Relaxed structures: TiRuO4

Films of TiRuO4 with (100) faces were cut to different thicknesses. Each has the bulk's composition, and bare surfaces. The in-plane lattice was held at the bulk's, and all atoms relaxed.

TiRuO4 (P-421m), relaxed in PBEsol (Quantum ESPRESSO):
{"group": "P-42_1m", "cell": {"a": 4.636, "c": 5.77}, "sites": [["O", "4e", 0.2037, 0.7037, 0.3727], ["O", "4e", 0.2067, 0.7067, 0.8708], ["Ru", "2c", 0, 0.5, 0.1168], ["Ti", "2c", 0, 0.5, 0.6177]]}

The (100) surface of TiRuO4 (P-421m), 4.6 Å film, relaxed in r2SCAN (VASP):
12
Lattice="4.6109 0 0 0 5.9126 0 0 0 17.2352" pbc="T T F"
O 3.009 3.784 6.45
O 3.217 0.809 6.618
Ti 2.589 2.273 7.442
Ru 2.428 5.2 7.55
O 1.253 0.694 8.192
O 1.337 3.619 8.31
O 3.642 2.294 8.925
O 3.558 5.219 9.044
Ru 0.123 0.712 9.686
Ti 0.284 3.64 9.793
O 0.912 5.103 10.617
O 0.703 2.128 10.785

The (100) surface of TiRuO4 (P-421m), 4.6 Å film, relaxed in PBEsol (Quantum ESPRESSO):
12
Lattice="4.6356 0 0 0 5.7705 0 0 0 17.2352" pbc="T T F"
O 2.984 3.677 6.396
O 3.254 0.752 6.605
Ti 2.608 2.201 7.431
Ru 2.443 5.046 7.57
O 1.265 0.675 8.19
O 1.352 3.526 8.324
O 3.669 2.244 8.911
O 3.583 5.095 9.045
Ru 0.125 0.724 9.665
Ti 0.291 3.57 9.805
O 0.937 5.018 10.63
O 0.667 2.093 10.839

The (100) surface of TiRuO4 (P-421m), 7.0 Å film, relaxed in r2SCAN (VASP):
18
Lattice="4.6109 0 0 0 5.9126 0 0 0 19.5529" pbc="T T F"
O 2.779 3.777 6.397
O 3.035 0.814 6.557
Ti 2.432 2.255 7.437
Ru 2.314 5.193 7.555
O 1.232 0.732 8.242
O 1.237 3.671 8.339
O 3.633 2.217 8.855
O 3.564 5.155 8.914
Ru 0 0.671 9.776
Ti 0 3.602 9.776
O 1.047 5.155 10.639
O 0.978 2.217 10.698
O 3.374 3.671 11.214
O 3.379 0.732 11.311
Ru 2.296 5.193 11.998
Ti 2.179 2.255 12.116
O 1.576 0.814 12.996
O 1.831 3.777 13.156

The (100) surface of TiRuO4 (P-421m), 7.0 Å film, relaxed in PBEsol (Quantum ESPRESSO):
18
Lattice="4.6356 0 0 0 5.7705 0 0 0 19.5529" pbc="T T F"
O 2.852 3.665 6.398
O 3.018 0.775 6.523
Ti 2.467 2.203 7.472
Ru 2.292 5.063 7.534
O 1.224 0.713 8.265
O 1.221 3.579 8.298
O 3.665 2.16 8.876
O 3.543 5.023 8.892
Ru 0 0.649 9.776
Ti 0 3.642 9.776
O 0.97 2.16 10.677
O 1.093 5.023 10.661
O 3.412 0.713 11.288
O 3.415 3.579 11.255
Ru 2.343 5.063 12.019
Ti 2.169 2.203 12.081
O 1.617 0.775 13.03
O 1.784 3.665 13.155

The (100) surface of TiRuO4 (P-421m), 9.3 Å film, relaxed in r2SCAN (VASP):
24
Lattice="4.6109 0 0 0 5.9126 0 0 0 21.8707" pbc="T T F"
O 2.794 3.788 6.384
O 3.122 0.813 6.581
Ti 2.503 2.261 7.457
Ru 2.398 5.196 7.555
O 1.286 0.741 8.222
O 1.305 3.667 8.339
O 3.702 2.253 8.856
O 3.644 5.17 8.888
Ru 0.035 0.68 9.745
Ti 0.178 3.607 9.826
O 1.038 2.193 10.681
O 1.048 5.141 10.653
O 3.353 0.771 11.218
O 3.344 3.72 11.189
Ti 2.484 2.306 12.045
Ru 2.34 5.232 12.125
O 1.339 0.742 12.983
O 1.397 3.66 13.015
O 3.611 2.246 13.531
O 3.591 5.172 13.649
Ru 0.093 0.716 14.315
Ti 0.198 3.652 14.413
O 0.816 5.1 15.289
O 0.488 2.125 15.487

The (100) surface of TiRuO4 (P-421m), 9.3 Å film, relaxed in PBEsol (Quantum ESPRESSO):
24
Lattice="4.6356 0 0 0 5.7705 0 0 0 21.8707" pbc="T T F"
O 2.817 3.67 6.349
O 3.115 0.76 6.545
Ti 2.519 2.2 7.466
Ru 2.396 5.048 7.543
O 1.295 0.712 8.225
O 1.293 3.577 8.311
O 3.732 2.176 8.843
O 3.653 5.027 8.865
Ru 0.052 0.652 9.73
Ti 0.158 3.58 9.833
O 1.048 2.137 10.665
O 1.101 5.019 10.668
O 3.418 0.752 11.203
O 3.365 3.634 11.206
Ti 2.475 2.19 12.038
Ru 2.37 5.119 12.14
O 1.335 0.743 13.006
O 1.414 3.595 13.027
O 3.611 2.194 13.56
O 3.613 5.058 13.646
Ru 0.078 0.723 14.328
Ti 0.201 3.571 14.405
O 0.798 5.01 15.325
O 0.499 2.101 15.521
